Trigonal AgCuGe2 from first principles

This crystal was derived from AgCuSn2 (P-3m1; itself made from NiAuSn2 by substitution) by replacing Sn by Ge.

The geometry is from PBEsol (420 eV cutoff) under symmetry constraints. Values from the machine-learned potential PET-OMat-S follow a separate relaxation.

Computing times, on virtual CPUs of a shared Intel Xeon (Granite Rapids) server
Method | k-points | Work | Runs | Total CPU time
PBEsol | 11×11×7 | 5 cells of 4 atoms, relaxed, some with phonons, elastic constants, plasma energy and resistivity | 131 | 22 h
PET-OMat-S | n/a | 5 cells of 4 atoms, relaxed, some with phonons and elastic constants | 97 | 0.4 min
This crystal was computed as one of a series. A total includes any relaxation, mostly from another method's geometry, and further runs for band edges, spin states, other properties or references, whose cells and meshes can differ.

The plasma energy is the unscreened one, from the bands' slopes on the Fermi surface, which was sampled on a fine grid of its own, and not on the k-mesh. It is not the plasmon's energy, which is shifted by transitions between bands. Among metals that have been measured, Drude fits to optical data mostly come within 10% of such values for simple and noble metals. They are up to about 40% lower for transition metals and their compounds, and lower still for strongly correlated ones. The mean over directions is a root mean square. The resistivity is only the part that phonons cause in a perfect, ordered crystal, by the Boltzmann equation with harmonic phonons and no thermal expansion. In tests, half of 39 compounds measured 1.2 to 2 times PBEsol's, in part from their defects. A third measured more, carbides often several times as much, and a few somewhat less. The mean over directions is the inverse of the mean conductivity, and is near a polycrystal's value.

The crystal is trigonal, P-3m1 (No. 164), with a = 3.868 Å, c = 5.259 Å. Its sites are Cu 1a (0, 0, 0); Ag 1b (0, 0, 1/2); Ge 2d (1/3, 2/3, 0.198).

Formation energy (eV/atom): PBEsol gives 0.103, PET-OMat-S gives 0.131
Volume per atom (Å³): PBEsol gives 17.04, PET-OMat-S gives 18.18
Resistivity from phonons at 300 K (mean over directions), in μΩ cm: PBEsol gives 15.9
Drude plasma energy (mean over directions), in eV: PBEsol gives 7.58

It has no band gap in PBEsol.

At 0 K, PBEsol finds no imaginary vibration in a supercell of 72 atoms. In PBEsol it is unstable against its elements.